Relaxed structures: YPt5As

One point defect at a time was put into YPt5As: Pt-on-As antisite; Y vacancy; Pt vacancy (10-fold site). The perfect cell has 28 atoms. Its lattice was held, and the atoms relaxed.

YPt5As (P4/mmm), relaxed in LDA (our DFT code):
{"group": "P4/mmm", "cell": {"a": 4.024, "c": 7.062}, "sites": [["As", "1d", 0.5, 0.5, 0.5], ["Pt", "1c", 0.5, 0.5, 0], ["Pt", "4i", 0, 0.5, 0.2887], ["Y", "1a", 0, 0, 0]]}

A neutral Pt-on-As antisite in YPt5As (P4/mmm), 28-atom cell, relaxed in r2SCAN (our DFT code):
{"group": "I4/mmm", "cell": {"a": 8.154, "c": 14.335}, "sites": [["As", "2a", 0, 0, 0], ["As", "4c", 0, 0.5, 0], ["Pt", "2b", 0, 0, 0.5], ["Pt", "4d", 0, 0.5, 0.25], ["Pt", "4e", 0, 0, 0.2512], ["Pt", "16n", 0, 0.2486, 0.1047], ["Pt", "16n", 0, 0.2566, 0.3922], ["Y", "8f", 0.25, 0.25, 0.25]]}

A neutral Pt-on-As antisite in YPt5As (P4/mmm), 28-atom cell, relaxed in PBEsol (VASP):
{"group": "I4/mmm", "cell": {"a": 8.106, "c": 14.217}, "sites": [["As", "2a", 0, 0, 0], ["As", "4c", 0, 0.5, 0], ["Pt", "2b", 0, 0, 0.5], ["Pt", "4d", 0, 0.5, 0.25], ["Pt", "4e", 0, 0, 0.2508], ["Pt", "16n", 0, 0.2489, 0.1051], ["Pt", "16n", 0, 0.256, 0.3918], ["Y", "8f", 0.25, 0.25, 0.25]]}

A neutral Pt-on-As antisite in YPt5As (P4/mmm), 28-atom cell, relaxed in LDA (our DFT code):
{"group": "I4/mmm", "cell": {"a": 8.048, "c": 14.123}, "sites": [["As", "2a", 0, 0, 0], ["As", "4c", 0, 0.5, 0], ["Pt", "2b", 0, 0, 0.5], ["Pt", "4d", 0, 0.5, 0.25], ["Pt", "4e", 0, 0, 0.2507], ["Pt", "16n", 0, 0.2489, 0.1051], ["Pt", "16n", 0, 0.256, 0.3916], ["Y", "8f", 0.25, 0.25, 0.25]]}

A neutral Y vacancy in YPt5As (P4/mmm), 28-atom cell, relaxed in r2SCAN (our DFT code):
{"group": "I4/mmm", "cell": {"a": 8.154, "c": 14.335}, "sites": [["As", "8f", 0.25, 0.25, 0.25], ["Pt", "8h", 0.2411, 0.2411, 0], ["Pt", "16n", 0, 0.2426, 0.1417], ["Pt", "16n", 0, 0.2511, 0.3546], ["Y", "2b", 0, 0, 0.5], ["Y", "4c", 0, 0.5, 0]]}

A neutral Y vacancy in YPt5As (P4/mmm), 28-atom cell, relaxed in PBEsol (VASP):
{"group": "I4/mmm", "cell": {"a": 8.106, "c": 14.217}, "sites": [["As", "8f", 0.25, 0.25, 0.25], ["Pt", "8h", 0.242, 0.242, 0], ["Pt", "16n", 0, 0.2427, 0.1414], ["Pt", "16n", 0, 0.2511, 0.3552], ["Y", "2b", 0, 0, 0.5], ["Y", "4c", 0, 0.5, 0]]}

A neutral Y vacancy in YPt5As (P4/mmm), 28-atom cell, relaxed in LDA (our DFT code):
{"group": "I4/mmm", "cell": {"a": 8.048, "c": 14.123}, "sites": [["As", "8f", 0.25, 0.25, 0.25], ["Pt", "8h", 0.2421, 0.2421, 0], ["Pt", "16n", 0, 0.2427, 0.1413], ["Pt", "16n", 0, 0.2511, 0.3553], ["Y", "2b", 0, 0, 0.5], ["Y", "4c", 0, 0.5, 0]]}

A neutral Pt vacancy (10-fold site) in YPt5As (P4/mmm), 28-atom cell, relaxed in r2SCAN (our DFT code):
27
Lattice="0 8.154 0 -8.154 0 0 4.077 4.077 7.1677" pbc="T T T"
Pt -6.086 2.038 0.003
Pt -2.068 2.038 0.003
Pt -6.141 6.115 0.005
Pt -2.013 6.115 0.005
Y 0 0.061 0.068
Y 0 4.016 0.068
Pt -4.077 2.038 2.069
Pt -6.088 4.039 2.082
Pt -2.066 4.039 2.082
Pt -4.077 6.115 2.071
Pt 0 6.115 2.064
Pt -6.088 8.192 2.082
Pt -2.066 8.192 2.082
As -2.011 2.038 3.559
As 2.011 2.038 3.559
As -6.118 6.115 3.576
As -2.036 6.115 3.576
Pt 0 6.115 5.042
Pt -2.061 4.081 5.098
Pt 2.061 4.081 5.098
Pt -4.077 6.115 5.098
Pt -2.061 8.15 5.098
Pt 2.061 8.15 5.098
Pt -4.077 10.192 5.095
Pt 0 10.192 5.063
Y 0 8.168 7.147
Y 0 12.217 7.147

A neutral Pt vacancy (10-fold site) in YPt5As (P4/mmm), 28-atom cell, relaxed in PBEsol (VASP):
27
Lattice="0 8.1063 0 -8.1063 0 0 4.0532 4.0532 7.1086" pbc="T T T"
Pt -6.049 2.027 0.001
Pt -2.058 2.027 0.001
Pt -6.105 6.08 0.004
Pt -2.001 6.08 0.004
Y 0 0.06 0.066
Y 0 3.993 0.066
Pt -4.053 6.08 2.048
Pt 0 6.08 2.041
Pt -4.053 2.027 2.053
Pt -6.049 4.023 2.059
Pt -2.057 4.023 2.059
Pt -6.049 8.136 2.059
Pt -2.057 8.136 2.059
As -1.979 2.027 3.519
As 1.979 2.027 3.519
As -6.082 6.08 3.549
As -2.024 6.08 3.549
Pt 0 6.08 5.011
Pt 0 10.133 5.043
Pt -2.05 4.052 5.061
Pt 2.05 4.052 5.061
Pt -4.053 6.08 5.062
Pt -2.05 8.107 5.061
Pt 2.05 8.107 5.061
Pt -4.053 10.133 5.054
Y 0 4.043 7.091
Y 0 8.117 7.091

A neutral Pt vacancy (10-fold site) in YPt5As (P4/mmm), 28-atom cell, relaxed in LDA (our DFT code):
27
Lattice="0 8.048 0 -8.048 0 0 4.024 4.024 7.0615" pbc="T T T"
Pt -6.007 2.012 0.002
Pt -2.041 2.012 0.002
Pt -6.06 6.036 0.004
Pt -1.988 6.036 0.004
Y 0 0.06 0.066
Y 0 3.964 0.066
Pt -4.024 2.012 2.04
Pt -6.008 3.995 2.044
Pt -2.04 3.995 2.044
Pt -4.024 6.036 2.033
Pt 0 6.036 2.027
Pt -6.008 8.077 2.044
Pt -2.04 8.077 2.044
As -1.963 2.012 3.494
As 1.963 2.012 3.494
As -6.038 6.036 3.525
As -2.01 6.036 3.525
Pt -2.034 4.023 5.028
Pt 2.034 4.023 5.028
Pt -4.024 6.036 5.028
Pt 0 6.036 4.978
Pt -2.034 8.049 5.028
Pt 2.034 8.049 5.028
Pt -4.024 10.06 5.021
Pt 0 10.06 5.012
Y 0 4.015 7.045
Y 0 8.057 7.045
